Relaxed structures: Na2Al2SiGe

In Na2Al2SiGe, every Ge atom was replaced by As, Sn, Sb or Pb. Each began in the structure of Na2Al2SiGe, and the atoms and the lattice relaxed within its symmetry.

Na2Al2SiSb (P4mm), held on the lattice of Na2Al2SiGe, relaxed in PBE (VASP):
{"group": "P4mm", "cell": {"a": 4.163, "c": 7.39}, "sites": [["Al", "2c", 0, 0.5, 0.9781], ["Na", "1a", 0, 0, 0.3777], ["Na", "1b", 0.5, 0.5, 0.6477], ["Sb", "1b", 0.5, 0.5, 0.2324], ["Si", "1a", 0, 0, 0.7861]]}
